Relaxed structures: SbSeCl

In SbSeCl, one Se atom in 18 was replaced by As, Br or Te. All runs used one cell of 54 atoms, in which the atoms and the lattice relaxed.

SbSeCl (P63mc), relaxed in r2SCAN+D3(BJ) (our DFT code):
{"group": "P6_3mc", "cell": {"a": 3.982, "c": 12.265}, "sites": [["Cl", "2a", 0, 0, 0.3596], ["Sb", "2b", "1/3", "2/3", 0.0016], ["Se", "2b", "1/3", "2/3", 0.627]]}

SbSeCl (P63mc), relaxed in rVV10 (our DFT code):
{"group": "P6_3mc", "cell": {"a": 4.056, "c": 12.066}, "sites": [["Cl", "2a", 0, 0, 0.3548], ["Sb", "2b", "1/3", "2/3", 0.0019], ["Se", "2b", "1/3", "2/3", 0.6315]]}

SbSeCl (P63mc), relaxed in BEEF-vdW (VASP):
{"group": "P6_3mc", "cell": {"a": 4.056, "c": 13.11}, "sites": [["Cl", "2a", 0, 0, 0.3672], ["Sb", "2b", "1/3", "2/3", 0.0012], ["Se", "2b", "1/3", "2/3", 0.6198]]}

SbSeCl (P63mc), relaxed in HSE06+D3(BJ) (our DFT code):
{"group": "P6_3mc", "cell": {"a": 3.94, "c": 11.959}, "sites": [["Cl", "2a", 0, 0, 0.1428], ["Sb", "2b", "1/3", "2/3", 0.9985], ["Se", "2b", "1/3", "2/3", 0.3705]]}

As substituting for Se in SbSeCl (P63mc), 1 in 18, spin-polarized, relaxed in r2SCAN+D3(BJ) (our DFT code):
{"group": "P3m1", "cell": {"a": 11.913, "c": 12.246}, "sites": [["As", "1a", 0, 0, 0.6387], ["Cl", "3d", 0.1093, 0.2186, 0.8586], ["Cl", "3d", 0.1116, 0.5558, 0.8586], ["Cl", "3d", 0.1132, 0.2264, 0.3591], ["Cl", "3d", 0.1144, 0.5572, 0.3567], ["Cl", "3d", 0.4478, 0.2239, 0.8588], ["Cl", "3d", 0.4512, 0.2256, 0.357], ["Sb", "1a", 0, 0, 0.004], ["Sb", "1b", "1/3", "2/3", 0.9999], ["Sb", "1c", "2/3", "1/3", 0.0006], ["Sb", "3d", 0.2153, 0.1076, 0.5131], ["Sb", "3d", 0.2215, 0.443, 0.5], ["Sb", "3d", 0.5564, 0.1127, 0.4955], ["Sb", "6e", 0.3332, 0.0001, 0.0018], ["Se", "1b", "1/3", "2/3", 0.6266], ["Se", "1c", "2/3", "1/3", 0.6219], ["Se", "3d", 0.2221, 0.4441, 0.1268], ["Se", "3d", 0.2242, 0.1121, 0.129], ["Se", "3d", 0.5546, 0.1093, 0.1272], ["Se", "6e", 0.3343, 0.0008, 0.6273]]}

As substituting for Se in SbSeCl (P63mc), 1 in 18, spin-polarized, relaxed in rVV10 (our DFT code):
{"group": "P3m1", "cell": {"a": 12.142, "c": 12.058}, "sites": [["As", "1b", "1/3", "2/3", 0.6425], ["Cl", "3d", 0.2204, 0.1102, 0.3523], ["Cl", "3d", 0.2209, 0.4417, 0.3541], ["Cl", "3d", 0.2226, 0.1113, 0.854], ["Cl", "3d", 0.2237, 0.4474, 0.8541], ["Cl", "3d", 0.5561, 0.1123, 0.8542], ["Cl", "3d", 0.5581, 0.1163, 0.3521], ["Sb", "1a", 0, 0, 0.0006], ["Sb", "1b", "1/3", "2/3", 0.0058], ["Sb", "1c", "2/3", "1/3", 0.001], ["Sb", "3d", 0.1118, 0.2235, 0.5001], ["Sb", "3d", 0.1173, 0.5586, 0.5122], ["Sb", "3d", 0.4459, 0.2229, 0.4968], ["Sb", "6e", 0.0002, 0.3336, 0.002], ["Se", "1a", 0, 0, 0.6304], ["Se", "1c", "2/3", "1/3", 0.6276], ["Se", "3d", 0.1096, 0.5548, 0.1339], ["Se", "3d", 0.111, 0.222, 0.1313], ["Se", "3d", 0.4437, 0.2218, 0.1314], ["Se", "6e", 0.3336, 0.0012, 0.6314]]}

As substituting for Se in SbSeCl (P63mc), 1 in 18, spin-polarized, relaxed in BEEF-vdW (VASP):
{"group": "P3m1", "cell": {"a": 12.15, "c": 13.092}, "sites": [["As", "1b", "1/3", "2/3", 0.6312], ["Cl", "3d", 0.2202, 0.1101, 0.3646], ["Cl", "3d", 0.2207, 0.4414, 0.3676], ["Cl", "3d", 0.2219, 0.1109, 0.8667], ["Cl", "3d", 0.2232, 0.4464, 0.8663], ["Cl", "3d", 0.5562, 0.1124, 0.8665], ["Cl", "3d", 0.5585, 0.1171, 0.3652], ["Sb", "1a", 0, 0, 0.0003], ["Sb", "1b", "1/3", "2/3", 0.0029], ["Sb", "1c", "2/3", "1/3", 0.0001], ["Sb", "3d", 0.1119, 0.2237, 0.4991], ["Sb", "3d", 0.1177, 0.5588, 0.5125], ["Sb", "3d", 0.4465, 0.2232, 0.4954], ["Sb", "6e", 0.0001, 0.3334, 0.0011], ["Se", "1a", 0, 0, 0.6186], ["Se", "1c", "2/3", "1/3", 0.6155], ["Se", "3d", 0.11, 0.555, 0.121], ["Se", "3d", 0.1112, 0.2225, 0.1198], ["Se", "3d", 0.4437, 0.2219, 0.1196], ["Se", "6e", 0.3336, 0.0011, 0.6198]]}

As substituting for Se in SbSeCl (P63mc), 1 in 18, spin-polarized, relaxed in r2SCAN+D4 (our DFT code) (doubtful: this method may have relaxed the cell to another structure than the given one):
{"group": "P3m1", "cell": {"a": 12.01, "c": 12.358}, "sites": [["As", "1b", "1/3", "2/3", 0.6341], ["Cl", "3d", 0.1982, 0.0991, 0.8598], ["Cl", "3d", 0.2164, 0.1082, 0.3593], ["Cl", "3d", 0.221, 0.4419, 0.3614], ["Cl", "3d", 0.2346, 0.4692, 0.86], ["Cl", "3d", 0.5606, 0.1212, 0.3592], ["Cl", "3d", 0.5677, 0.1353, 0.8593], ["Sb", "1a", 0, 0, 0.9905], ["Sb", "1b", "1/3", "2/3", 0.9934], ["Sb", "1c", "2/3", "1/3", 0.9898], ["Sb", "3d", 0.1119, 0.2238, 0.4994], ["Sb", "3d", 0.1176, 0.5588, 0.512], ["Sb", "3d", 0.4462, 0.2231, 0.4953], ["Sb", "6e", 0.0002, 0.3334, 0.0077], ["Se", "1a", 0, 0, 0.6222], ["Se", "1c", "2/3", "1/3", 0.6182], ["Se", "3d", 0.0972, 0.5486, 0.1278], ["Se", "3d", 0.1178, 0.2355, 0.1266], ["Se", "3d", 0.4306, 0.2153, 0.1264], ["Se", "6e", 0.3344, 0.0008, 0.6256]]}

As substituting for Se in SbSeCl (P63mc), 1 in 18, spin-polarized, relaxed in HSE06+D3(BJ) (our DFT code):
{"group": "P3m1", "cell": {"a": 11.783, "c": 11.943}, "sites": [["As", "1b", "1/3", "2/3", 0.6424], ["Cl", "3d", 0.2189, 0.1095, 0.3543], ["Cl", "3d", 0.22, 0.11, 0.856], ["Cl", "3d", 0.2209, 0.4418, 0.3564], ["Cl", "3d", 0.2247, 0.4494, 0.8559], ["Cl", "3d", 0.5578, 0.1156, 0.3548], ["Cl", "3d", 0.5579, 0.1157, 0.8562], ["Sb", "1a", 0, 0, 0.9995], ["Sb", "1b", "1/3", "2/3", 0.0038], ["Sb", "1c", "2/3", "1/3", 0.0002], ["Sb", "3d", 0.1119, 0.2238, 0.4997], ["Sb", "3d", 0.1181, 0.5591, 0.5127], ["Sb", "3d", 0.4457, 0.2229, 0.4959], ["Sb", "6e", 0.0002, 0.3335, 0.0018], ["Se", "1a", 0, 0, 0.6284], ["Se", "1c", "2/3", "1/3", 0.6246], ["Se", "3d", 0.1086, 0.5543, 0.1317], ["Se", "3d", 0.1117, 0.2234, 0.1294], ["Se", "3d", 0.442, 0.221, 0.1298], ["Se", "6e", 0.334, 0.0012, 0.6299]]}

Br substituting for Se in SbSeCl (P63mc), 1 in 18, relaxed in r2SCAN+D3(BJ) (our DFT code):
{"group": "P3m1", "cell": {"a": 12.102, "c": 12.153}, "sites": [["Br", "1b", "1/3", "2/3", 0.6527], ["Cl", "3d", 0.2116, 0.4232, 0.8582], ["Cl", "3d", 0.2163, 0.1082, 0.3639], ["Cl", "3d", 0.2234, 0.4467, 0.3642], ["Cl", "3d", 0.2272, 0.1136, 0.8606], ["Cl", "3d", 0.5354, 0.0709, 0.3598], ["Cl", "3d", 0.5526, 0.1052, 0.861], ["Sb", "1a", 0, 0, 0.0037], ["Sb", "1b", "1/3", "2/3", 0.9907], ["Sb", "1c", "2/3", "1/3", 0.0056], ["Sb", "3d", 0.1047, 0.5524, 0.5], ["Sb", "3d", 0.1098, 0.2195, 0.5], ["Sb", "3d", 0.4438, 0.2219, 0.505], ["Sb", "6e", 0.3328, 0.0005, 0.0006], ["Se", "1a", 0, 0, 0.6254], ["Se", "1c", "2/3", "1/3", 0.6276], ["Se", "3d", 0.11, 0.2201, 0.1255], ["Se", "3d", 0.1217, 0.5609, 0.1183], ["Se", "3d", 0.4482, 0.2241, 0.1281], ["Se", "6e", 0.3378, 0.0091, 0.6241]]}

Br substituting for Se in SbSeCl (P63mc), 1 in 18, relaxed in rVV10 (our DFT code):
{"group": "P3m1", "cell": {"a": 12.295, "c": 11.993}, "sites": [["Br", "1a", 0, 0, 0.6442], ["Cl", "3d", 0.11, 0.22, 0.3591], ["Cl", "3d", 0.1107, 0.5554, 0.8559], ["Cl", "3d", 0.1142, 0.5571, 0.3587], ["Cl", "3d", 0.1172, 0.2344, 0.8537], ["Cl", "3d", 0.4176, 0.2088, 0.3565], ["Cl", "3d", 0.4437, 0.2219, 0.8564], ["Sb", "1a", 0, 0, 0.9925], ["Sb", "1b", "1/3", "2/3", 0.0029], ["Sb", "1c", "2/3", "1/3", 0.0036], ["Sb", "3d", 0.2232, 0.4465, 0.5009], ["Sb", "3d", 0.2315, 0.1157, 0.4976], ["Sb", "3d", 0.5548, 0.1096, 0.5062], ["Sb", "6e", 0.0004, 0.3341, 0.0015], ["Se", "1b", "1/3", "2/3", 0.6305], ["Se", "1c", "2/3", "1/3", 0.6321], ["Se", "3d", 0.2155, 0.1077, 0.1244], ["Se", "3d", 0.2222, 0.4444, 0.1302], ["Se", "3d", 0.5562, 0.1125, 0.1318], ["Se", "6e", 0.3386, 0.0027, 0.6298]]}

Br substituting for Se in SbSeCl (P63mc), 1 in 18, relaxed in BEEF-vdW (VASP):
{"group": "P3m1", "cell": {"a": 12.311, "c": 13.01}, "sites": [["Br", "1b", "1/3", "2/3", 0.3622], ["Cl", "3d", 0.216, 0.108, 0.6284], ["Cl", "3d", 0.2169, 0.4339, 0.1347], ["Cl", "3d", 0.2233, 0.4467, 0.6275], ["Cl", "3d", 0.2247, 0.1124, 0.1333], ["Cl", "3d", 0.5384, 0.0769, 0.6325], ["Cl", "3d", 0.554, 0.108, 0.1331], ["Sb", "1a", 0, 0, 0.9985], ["Sb", "1b", "1/3", "2/3", 0.0042], ["Sb", "1c", "2/3", "1/3", 0.998], ["Sb", "3d", 0.1018, 0.5509, 0.5017], ["Sb", "3d", 0.1096, 0.2192, 0.4991], ["Sb", "3d", 0.4424, 0.2212, 0.4932], ["Sb", "6e", 0.3329, 0, 0.0006], ["Se", "1a", 0, 0, 0.3803], ["Se", "1c", "2/3", "1/3", 0.3788], ["Se", "3d", 0.1106, 0.2213, 0.8826], ["Se", "3d", 0.1165, 0.5582, 0.8858], ["Se", "3d", 0.4463, 0.2231, 0.8816], ["Se", "6e", 0.337, 0.0075, 0.381]]}

Br substituting for Se in SbSeCl (P63mc), 1 in 18, relaxed in r2SCAN+D4 (our DFT code):
{"group": "P3m1", "cell": {"a": 12.119, "c": 12.24}, "sites": [["Br", "1b", "1/3", "2/3", 0.348], ["Cl", "3d", 0.2117, 0.4233, 0.141], ["Cl", "3d", 0.2159, 0.108, 0.635], ["Cl", "3d", 0.2234, 0.4468, 0.6345], ["Cl", "3d", 0.2282, 0.1141, 0.1387], ["Cl", "3d", 0.5352, 0.0704, 0.6392], ["Cl", "3d", 0.5521, 0.1043, 0.1384], ["Sb", "1a", 0, 0, 0.9964], ["Sb", "1b", "1/3", "2/3", 0.0085], ["Sb", "1c", "2/3", "1/3", 0.9948], ["Sb", "3d", 0.1046, 0.5523, 0.4998], ["Sb", "3d", 0.1097, 0.2195, 0.4998], ["Sb", "3d", 0.4436, 0.2218, 0.4949], ["Sb", "6e", 0.3328, 0.0004, 0.9998], ["Se", "1a", 0, 0, 0.3754], ["Se", "1c", "2/3", "1/3", 0.3733], ["Se", "3d", 0.1098, 0.2197, 0.8756], ["Se", "3d", 0.1216, 0.5608, 0.8824], ["Se", "3d", 0.4485, 0.2242, 0.8734], ["Se", "6e", 0.3379, 0.0093, 0.3766]]}

Br substituting for Se in SbSeCl (P63mc), 1 in 18, relaxed in HSE06+D3(BJ) (our DFT code):
{"group": "P3m1", "cell": {"a": 11.974, "c": 11.84}, "sites": [["Br", "1b", "1/3", "2/3", 0.3466], ["Cl", "3d", 0.2121, 0.4242, 0.1438], ["Cl", "3d", 0.2171, 0.1085, 0.6388], ["Cl", "3d", 0.2227, 0.4454, 0.6387], ["Cl", "3d", 0.2253, 0.1127, 0.1415], ["Cl", "3d", 0.537, 0.0739, 0.6425], ["Cl", "3d", 0.5538, 0.1075, 0.1408], ["Sb", "1a", 0, 0, 0.9969], ["Sb", "1b", "1/3", "2/3", 0.0116], ["Sb", "1c", "2/3", "1/3", 0.9947], ["Sb", "3d", 0.1042, 0.5521, 0.5002], ["Sb", "3d", 0.1098, 0.2197, 0.5], ["Sb", "3d", 0.4442, 0.2221, 0.4966], ["Sb", "6e", 0.3329, 0.0007, 0.9985], ["Se", "1a", 0, 0, 0.3716], ["Se", "1c", "2/3", "1/3", 0.3709], ["Se", "3d", 0.1103, 0.2207, 0.8715], ["Se", "3d", 0.1221, 0.5611, 0.8794], ["Se", "3d", 0.4476, 0.2238, 0.8684], ["Se", "6e", 0.338, 0.009, 0.3737]]}

Te substituting for Se in SbSeCl (P63mc), 1 in 18, relaxed in r2SCAN+D3(BJ) (our DFT code):
{"group": "P3m1", "cell": {"a": 11.98, "c": 12.291}, "sites": [["Cl", "3d", 0.2181, 0.4362, 0.861], ["Cl", "3d", 0.2231, 0.4462, 0.3562], ["Cl", "3d", 0.2257, 0.1129, 0.3607], ["Cl", "3d", 0.2361, 0.1181, 0.8608], ["Cl", "3d", 0.5504, 0.1007, 0.861], ["Cl", "3d", 0.5568, 0.1137, 0.3593], ["Sb", "1a", 0, 0, 0.0054], ["Sb", "1b", "1/3", "2/3", 0.0046], ["Sb", "1c", "2/3", "1/3", 0.0035], ["Sb", "3d", 0.1118, 0.5559, 0.4977], ["Sb", "3d", 0.113, 0.226, 0.5013], ["Sb", "3d", 0.4448, 0.2224, 0.501], ["Sb", "6e", 0.3338, 0, 0.0016], ["Se", "1b", "1/3", "2/3", 0.6231], ["Se", "1c", "2/3", "1/3", 0.6273], ["Se", "3d", 0.1087, 0.2173, 0.1273], ["Se", "3d", 0.1146, 0.5573, 0.1276], ["Se", "3d", 0.4489, 0.2245, 0.1267], ["Se", "6e", 0.0021, 0.3363, 0.6244], ["Te", "1a", 0, 0, 0.6454]]}

Te substituting for Se in SbSeCl (P63mc), 1 in 18, relaxed in rVV10 (our DFT code):
{"group": "P3m1", "cell": {"a": 12.196, "c": 12.101}, "sites": [["Cl", "3d", 0.2188, 0.4377, 0.1433], ["Cl", "3d", 0.2204, 0.1102, 0.6454], ["Cl", "3d", 0.2214, 0.4428, 0.6444], ["Cl", "3d", 0.2252, 0.1126, 0.1439], ["Cl", "3d", 0.5549, 0.1097, 0.1439], ["Cl", "3d", 0.5573, 0.1146, 0.6488], ["Sb", "1a", 0, 0, 0.9977], ["Sb", "1b", "1/3", "2/3", 0.9946], ["Sb", "1c", "2/3", "1/3", 0.9972], ["Sb", "3d", 0.1071, 0.5536, 0.4994], ["Sb", "3d", 0.111, 0.2221, 0.4986], ["Sb", "3d", 0.445, 0.2225, 0.5013], ["Sb", "6e", 0.3333, 0.0005, 0.9973], ["Se", "1a", 0, 0, 0.3689], ["Se", "1c", "2/3", "1/3", 0.3717], ["Se", "3d", 0.1103, 0.2206, 0.8687], ["Se", "3d", 0.1128, 0.5564, 0.868], ["Se", "3d", 0.4452, 0.2226, 0.8682], ["Se", "6e", 0.3349, 0.0024, 0.3707], ["Te", "1b", "1/3", "2/3", 0.3525]]}

Te substituting for Se in SbSeCl (P63mc), 1 in 18, relaxed in BEEF-vdW (VASP):
{"group": "P3m1", "cell": {"a": 12.195, "c": 13.142}, "sites": [["Cl", "3d", 0.1073, 0.5536, 0.8685], ["Cl", "3d", 0.1118, 0.2236, 0.3684], ["Cl", "3d", 0.1135, 0.5568, 0.3663], ["Cl", "3d", 0.1138, 0.2277, 0.8685], ["Cl", "3d", 0.4415, 0.2207, 0.8683], ["Cl", "3d", 0.4468, 0.2234, 0.3641], ["Sb", "1a", 0, 0, 0.0043], ["Sb", "1b", "1/3", "2/3", 0.0024], ["Sb", "1c", "2/3", "1/3", 0.0024], ["Sb", "3d", 0.2223, 0.4446, 0.5001], ["Sb", "3d", 0.2258, 0.1129, 0.5014], ["Sb", "3d", 0.5559, 0.1118, 0.4975], ["Sb", "6e", 0, 0.3336, 0.0015], ["Se", "1b", "1/3", "2/3", 0.6188], ["Se", "1c", "2/3", "1/3", 0.6161], ["Se", "3d", 0.2204, 0.1102, 0.1203], ["Se", "3d", 0.2231, 0.4462, 0.1198], ["Se", "3d", 0.5562, 0.1125, 0.12], ["Se", "6e", 0.3361, 0.0015, 0.6178], ["Te", "1a", 0, 0, 0.6378]]}

Te substituting for Se in SbSeCl (P63mc), 1 in 18, relaxed in r2SCAN+D4 (our DFT code):
{"group": "P3m1", "cell": {"a": 11.998, "c": 12.379}, "sites": [["Cl", "3d", 0.215, 0.43, 0.1383], ["Cl", "3d", 0.2195, 0.1098, 0.6398], ["Cl", "3d", 0.2205, 0.4409, 0.6381], ["Cl", "3d", 0.2335, 0.1168, 0.138], ["Cl", "3d", 0.5509, 0.1017, 0.1379], ["Cl", "3d", 0.5563, 0.1127, 0.6428], ["Sb", "1a", 0, 0, 0.9962], ["Sb", "1b", "1/3", "2/3", 0.9945], ["Sb", "1c", "2/3", "1/3", 0.9952], ["Sb", "3d", 0.1074, 0.5537, 0.4986], ["Sb", "3d", 0.1109, 0.2219, 0.4992], ["Sb", "3d", 0.4451, 0.2225, 0.5025], ["Sb", "6e", 0.3333, 0.0004, 0.9985], ["Se", "1a", 0, 0, 0.3738], ["Se", "1c", "2/3", "1/3", 0.378], ["Se", "3d", 0.1087, 0.2174, 0.8742], ["Se", "3d", 0.1163, 0.5582, 0.8737], ["Se", "3d", 0.4484, 0.2242, 0.8734], ["Se", "6e", 0.3355, 0.003, 0.3765], ["Te", "1b", "1/3", "2/3", 0.3553]]}

Te substituting for Se in SbSeCl (P63mc), 1 in 18, relaxed in HSE06+D3(BJ) (our DFT code):
{"group": "P3m1", "cell": {"a": 11.848, "c": 11.982}, "sites": [["Cl", "3d", 0.2171, 0.4343, 0.1415], ["Cl", "3d", 0.2201, 0.11, 0.643], ["Cl", "3d", 0.2208, 0.4416, 0.6419], ["Cl", "3d", 0.2285, 0.1142, 0.1417], ["Cl", "3d", 0.5535, 0.107, 0.1416], ["Cl", "3d", 0.5567, 0.1135, 0.6462], ["Sb", "1a", 0, 0, 0.9979], ["Sb", "1b", "1/3", "2/3", 0.9958], ["Sb", "1c", "2/3", "1/3", 0.9969], ["Sb", "3d", 0.1075, 0.5537, 0.4994], ["Sb", "3d", 0.111, 0.222, 0.4988], ["Sb", "3d", 0.4451, 0.2225, 0.5019], ["Sb", "6e", 0.3333, 0.0005, 0.998], ["Se", "1a", 0, 0, 0.37], ["Se", "1c", "2/3", "1/3", 0.3737], ["Se", "3d", 0.1096, 0.2191, 0.8708], ["Se", "3d", 0.1148, 0.5574, 0.8703], ["Se", "3d", 0.4466, 0.2233, 0.8699], ["Se", "6e", 0.3353, 0.0025, 0.3727], ["Te", "1b", "1/3", "2/3", 0.3528]]}
